Crystal record: K4CoSb2 (C2221)

The starting structure is that of K4ZnBi2 (C2221), with Zn replaced by Co, and Bi replaced by Sb.

Method
VASP relaxed the atoms and the lattice in PBE, with PBE PAW potentials (K_sv, Co, Sb), a 520 eV cutoff, Gaussian smearing of 0.1 eV and 5×3×2 k-points along the computed cell's own vectors. The spins are collinear and spin–orbit coupling is left out, so no moment has an orbital part. An atom's moment is the part within a sphere round it, so the atoms' moments needn't add up to the cell's. In a test, such moments on V to Ni lay typically 0.2 to 0.4 μB from measured ordered moments. In a test, a search of spin orders like the one below ended with antiparallel spins for three in four known antiferromagnets, and with parallel ones for seven in eight ferromagnets.

Computing times, on virtual CPUs of a shared server
Method | k-points | Work | Runs | Total CPU time
PBE (VASP) | 5×3×2 | 1 cell of 28 atoms, relaxed | 17 | 24 h
A total includes any relaxation, mostly from another method's geometry, and further runs for band edges, spin states, other properties or references, whose cells and meshes can differ.

The relaxed crystal lies within 0.1 Å of the higher symmetry Cmcm. In a test of crystals so near a higher symmetry, about one in twenty had stopped over 1 meV per atom short of its minimum. The PBE formation energy is against the pure elements, each relaxed by the same method, and has no fitted corrections. In a test on known compounds, such values lay typically 0.05 eV per atom from measured enthalpies, and over 0.18 in one case of ten. It doesn't show whether the crystal is stable against other compounds.

Structure
The crystal is orthorhombic (C2221). Its 28-atom cell in fractional coordinates:
a, b, c = 5.927, 10.79, 17.177 Å; α, β, γ = 90°, 90°, 90°
K 0.5035 0.3337 0.3918
K 0.5035 0.6663 0.6082
K 0.4965 0.6663 0.8918
K 0.4965 0.3337 0.1082
K 0.5038 0 0.5
K 0.4962 0 0
K 0.5 0.0212 0.25
K 0.5 0.9788 0.75
K 0.0035 0.8337 0.3918
K 0.0035 0.1663 0.6082
K 0.9965 0.1663 0.8918
K 0.9965 0.8337 0.1082
K 0.0038 0.5 0.5
K 0.9962 0.5 0
K 0 0.5212 0.25
K 0 0.4788 0.75
Co 0.5 0.6921 0.25
Co 0.5 0.3079 0.75
Co 0 0.1921 0.25
Co 0 0.8079 0.75
Sb 0.5036 0.6603 0.3911
Sb 0.5036 0.3397 0.6089
Sb 0.4964 0.3397 0.8911
Sb 0.4964 0.6603 0.1089
Sb 0.0036 0.1603 0.3911
Sb 0.0036 0.8397 0.6089
Sb 0.9964 0.8397 0.8911
Sb 0.9964 0.1603 0.1089

Spin moments in μB, in the same order of atoms:
PBE: 0.00 0.00 0.00 0.00 0.00 0.00 0.00 0.00 0.00 0.00 0.00 0.00 0.00 0.00 0.00 0.00 2.05 2.05 −2.05 −2.05 0.09 0.09 0.09 0.09 −0.09 −0.09 −0.09 −0.09

Results
Property | Method and value
Net spin moment of the 28-atom cell | PBE gives 0.00 μB
Formation energy | PBE gives −0.176 eV/atom
Volume | PBE gives 39.23 Å³ per atom

In PBE the state given has antiparallel spins that cancel, and a gap at the computed k-points. Its spins started with sizes of 2.5 μB on Co. The cell was doubled to hold this order. The crystal was first relaxed from a start with parallel spins, and two other patterns of signs were then tried at that geometry. The lower lay 178 meV per atom of Co below the first state, so it was relaxed in its turn and is the one given. The first had parallel spins, with a net moment of 9.19 μB for this cell. An order that wasn't tried may lie lower. The relaxation kept the symmetry of the atoms and their starting spins. Any distortions of under 0.02 Å were then averaged out.